Relaxed structures: Bi2Se3

Sheets with different numbers of (0001) layers were taken from layered Bi2Se3, stacked as in the bulk. Each sheet stands free in vacuum, and its atoms and in-plane lattice relaxed.

Bi2Se3 (R-3m), relaxed in rev-vdW-DF2 (Quantum ESPRESSO):
{"group": "R-3m", "cell": {"a": 4.17, "c": 28.878}, "sites": [["Bi", "6c", 0, 0, 0.4003], ["Se", "3a", 0, 0, 0], ["Se", "6c", 0, 0, 0.2117]]}

A sheet of Bi2Se3 (R-3m), 1 layer, relaxed in r2SCAN+D3(BJ) (VASP):
5
Lattice="4.1304 0 0 -2.0652 3.5771 0 0 0 20.0306" pbc="T T F"
Se 2.065 1.192 6.513
Bi 0 2.385 8.072
Se 0 0 10.015
Bi 2.065 1.192 11.959
Se 0 2.385 13.518

A sheet of Bi2Se3 (R-3m), 1 layer, relaxed in rev-vdW-DF2 (Quantum ESPRESSO):
5
Lattice="4.1431 0 0 -2.0716 3.5881 0 0 0 20.0306" pbc="T T F"
Se 2.072 1.196 6.484
Bi 0 2.392 8.065
Se 0 0 10.015
Bi 2.072 1.196 11.966
Se 0 2.392 13.547

A sheet of Bi2Se3 (R-3m), 2 layers, relaxed in r2SCAN+D3(BJ) (VASP):
10
Lattice="4.137 0 0 -2.0685 3.5827 0 0 0 29.6366" pbc="T T F"
Se 2.068 1.194 6.435
Bi 0 2.388 7.988
Se 0 0 9.929
Bi 2.068 1.194 11.863
Se 0 2.388 13.421
Se 0 0 16.216
Bi 2.068 1.194 17.774
Se 0 2.388 19.708
Bi 0 0 21.648
Se 2.068 1.194 23.202

A sheet of Bi2Se3 (R-3m), 2 layers, relaxed in rev-vdW-DF2 (Quantum ESPRESSO):
10
Lattice="4.1531 0 0 -2.0765 3.5967 0 0 0 29.6366" pbc="T T F"
Se 2.077 1.199 6.444
Bi 0 2.398 8.018
Se 0 0 9.969
Bi 2.077 1.199 11.91
Se 0 2.398 13.499
Se 0 0 16.138
Bi 2.077 1.199 17.726
Se 0 2.398 19.668
Bi 0 0 21.619
Se 2.077 1.199 23.192

A sheet of Bi2Se3 (R-3m), 3 layers, relaxed in r2SCAN+D3(BJ) (VASP):
15
Lattice="4.1376 0 0 -2.0688 3.5833 0 0 0 39.2426" pbc="T T F"
Se 2.069 1.194 6.333
Bi 0 2.389 7.886
Se 0 0 9.828
Bi 2.069 1.194 11.763
Se 0 2.389 13.321
Se 0 0 16.129
Bi 2.069 1.194 17.686
Se 0 2.389 19.621
Bi 0 0 21.557
Se 2.069 1.194 23.113
Se 0 2.389 25.921
Bi 0 0 27.479
Se 2.069 1.194 29.414
Bi 0 2.389 31.356
Se 0 0 32.909

A sheet of Bi2Se3 (R-3m), 3 layers, relaxed in rev-vdW-DF2 (Quantum ESPRESSO):
15
Lattice="4.1583 0 0 -2.0791 3.6012 0 0 0 39.2426" pbc="T T F"
Se 2.079 1.2 6.456
Bi 0 2.401 8.026
Se 0 0 9.973
Bi 2.079 1.2 11.909
Se 0 2.401 13.495
Se 0 0 16.101
Bi 2.079 1.2 17.683
Se 0 2.401 19.621
Bi 0 0 21.559
Se 2.079 1.2 23.141
Se 0 2.401 25.748
Bi 0 0 27.334
Se 2.079 1.2 29.27
Bi 0 2.401 31.216
Se 0 0 32.787
